Relaxed structures: IrCo2Ni3Si6

One point defect at a time was put into IrCo2Ni3Si6: Ni vacancy (site 1 of 3); Ir vacancy. The perfect cell has 48 atoms. Its lattice was held, and the atoms relaxed.

IrCo2Ni3Si6 (Pmm2), spin-polarized, relaxed in r2SCAN:
{"group": "Pmm2", "cell": {"a": 2.857, "b": 3.393, "c": 14.348}, "sites": [["Co", "1a", 0, 0, 0.4428], ["Co", "1d", 0.5, 0.5, 0.551], ["Ir", "1d", 0.5, 0.5, 0.8886], ["Ni", "1a", 0, 0, 0.1188], ["Ni", "1a", 0, 0, 0.7697], ["Ni", "1d", 0.5, 0.5, 0.2218], ["Si", "1a", 0, 0, 0.2836], ["Si", "1a", 0, 0, 0.6078], ["Si", "1a", 0, 0, 0.9554], ["Si", "1d", 0.5, 0.5, 0.0613], ["Si", "1d", 0.5, 0.5, 0.3873], ["Si", "1d", 0.5, 0.5, 0.7119]]}

IrCo2Ni3Si6 (Pmm2), spin-polarized, relaxed in PBEsol:
{"group": "Pmm2", "cell": {"a": 2.853, "b": 3.389, "c": 14.334}, "sites": [["Co", "1a", 0, 0, 0.4424], ["Co", "1d", 0.5, 0.5, 0.5518], ["Ir", "1d", 0.5, 0.5, 0.888], ["Ni", "1a", 0, 0, 0.1188], ["Ni", "1a", 0, 0, 0.77], ["Ni", "1d", 0.5, 0.5, 0.2218], ["Si", "1a", 0, 0, 0.2837], ["Si", "1a", 0, 0, 0.6067], ["Si", "1a", 0, 0, 0.9551], ["Si", "1d", 0.5, 0.5, 0.0614], ["Si", "1d", 0.5, 0.5, 0.3886], ["Si", "1d", 0.5, 0.5, 0.7118]]}

A neutral Ni vacancy (site 1 of 3) in IrCo2Ni3Si6 (Pmm2), 48-atom cell, spin-polarized, relaxed in r2SCAN:
{"group": "Fmm2", "cell": {"a": 6.785, "b": 11.426, "c": 28.695}, "sites": [["Co", "4a", 0, 0, 0.2779], ["Co", "4a", 0, 0, 0.7782], ["Co", "8c", 0, 0.2489, 0.7784], ["Co", "16e", 0.2451, 0.1282, 0.2239], ["Ir", "16e", 0.2403, 0.1251, 0.0567], ["Ni", "4a", 0, 0, 0.4414], ["Ni", "4a", 0, 0, 0.615], ["Ni", "4a", 0, 0, 0.9404], ["Ni", "8c", 0, 0.2489, 0.4412], ["Ni", "8c", 0, 0.249, 0.615], ["Ni", "16e", 0.25, 0.1249, 0.8891], ["Si", "4a", 0, 0, 0.0207], ["Si", "4a", 0, 0, 0.1945], ["Si", "4a", 0, 0, 0.3583], ["Si", "4a", 0, 0, 0.525], ["Si", "4a", 0, 0, 0.6968], ["Si", "4a", 0, 0, 0.8581], ["Si", "8c", 0, 0.2441, 0.5234], ["Si", "8c", 0, 0.2447, 0.6953], ["Si", "8c", 0, 0.2499, 0.8583], ["Si", "16e", 0.2469, 0.1223, 0.1434], ["Si", "16e", 0.2495, 0.1248, 0.9696], ["Si", "16e", 0.2496, 0.1255, 0.3061]]}

A neutral Ni vacancy (site 1 of 3) in IrCo2Ni3Si6 (Pmm2), 48-atom cell, spin-polarized, relaxed in PBEsol:
{"group": "Fmm2", "cell": {"a": 6.778, "b": 11.412, "c": 28.669}, "sites": [["Co", "4a", 0, 0, 0.2785], ["Co", "4a", 0, 0, 0.7785], ["Co", "8c", 0, 0.2496, 0.7785], ["Co", "16e", 0.2451, 0.1258, 0.2235], ["Ir", "16e", 0.2405, 0.1251, 0.057], ["Ni", "4a", 0, 0, 0.4414], ["Ni", "4a", 0, 0, 0.6149], ["Ni", "4a", 0, 0, 0.9403], ["Ni", "8c", 0, 0.2481, 0.6148], ["Ni", "8c", 0, 0.2489, 0.4412], ["Ni", "16e", 0.2499, 0.125, 0.8892], ["Si", "4a", 0, 0, 0.0209], ["Si", "4a", 0, 0, 0.1955], ["Si", "4a", 0, 0, 0.3582], ["Si", "4a", 0, 0, 0.5251], ["Si", "4a", 0, 0, 0.6972], ["Si", "4a", 0, 0, 0.858], ["Si", "8c", 0, 0.2444, 0.5235], ["Si", "8c", 0, 0.2452, 0.696], ["Si", "8c", 0, 0.25, 0.3582], ["Si", "16e", 0.2462, 0.1229, 0.1434], ["Si", "16e", 0.2494, 0.1248, 0.9696], ["Si", "16e", 0.2498, 0.1251, 0.3054]]}

A neutral Ir vacancy in IrCo2Ni3Si6 (Pmm2), 48-atom cell, spin-polarized, relaxed in r2SCAN:
{"group": "Fmm2", "cell": {"a": 6.785, "b": 11.426, "c": 28.695}, "sites": [["Co", "4a", 0, 0, 0.0995], ["Co", "4a", 0, 0, 0.5982], ["Co", "8c", 0, 0.2491, 0.5983], ["Co", "16e", 0.249, 0.1258, 0.6535], ["Ir", "4a", 0, 0, 0.43], ["Ir", "8c", 0, 0.246, 0.4313], ["Ni", "4a", 0, 0, 0.2644], ["Ni", "4a", 0, 0, 0.7648], ["Ni", "8c", 0, 0.2491, 0.2643], ["Ni", "16e", 0.2419, 0.1221, 0.9881], ["Ni", "16e", 0.2446, 0.127, 0.8161], ["Si", "4a", 0, 0, 0.0198], ["Si", "4a", 0, 0, 0.1812], ["Si", "4a", 0, 0, 0.344], ["Si", "4a", 0, 0, 0.5172], ["Si", "4a", 0, 0, 0.6813], ["Si", "4a", 0, 0, 0.8468], ["Si", "8c", 0, 0.2424, 0.3457], ["Si", "8c", 0, 0.2488, 0.0179], ["Si", "8c", 0, 0.2492, 0.1811], ["Si", "16e", 0.2346, 0.1198, 0.8995], ["Si", "16e", 0.2489, 0.1252, 0.7335], ["Si", "16e", 0.2492, 0.1246, 0.0706]]}

A neutral Ir vacancy in IrCo2Ni3Si6 (Pmm2), 48-atom cell, spin-polarized, relaxed in PBEsol:
{"group": "Fmm2", "cell": {"a": 6.778, "b": 11.412, "c": 28.669}, "sites": [["Co", "4a", 0, 0, 0.0991], ["Co", "4a", 0, 0, 0.5977], ["Co", "8c", 0, 0.2491, 0.5979], ["Co", "16e", 0.2487, 0.1253, 0.6537], ["Ir", "4a", 0, 0, 0.4301], ["Ir", "8c", 0, 0.2446, 0.4317], ["Ni", "4a", 0, 0, 0.2644], ["Ni", "4a", 0, 0, 0.7649], ["Ni", "8c", 0, 0.2489, 0.2643], ["Ni", "16e", 0.2415, 0.1218, 0.9877], ["Ni", "16e", 0.2441, 0.1271, 0.8162], ["Si", "4a", 0, 0, 0.0195], ["Si", "4a", 0, 0, 0.1805], ["Si", "4a", 0, 0, 0.344], ["Si", "4a", 0, 0, 0.5172], ["Si", "4a", 0, 0, 0.6808], ["Si", "4a", 0, 0, 0.8466], ["Si", "8c", 0, 0.242, 0.3457], ["Si", "8c", 0, 0.249, 0.1804], ["Si", "8c", 0, 0.2493, 0.0179], ["Si", "16e", 0.2331, 0.1197, 0.8999], ["Si", "16e", 0.2488, 0.1252, 0.7335], ["Si", "16e", 0.2489, 0.1247, 0.0711]]}
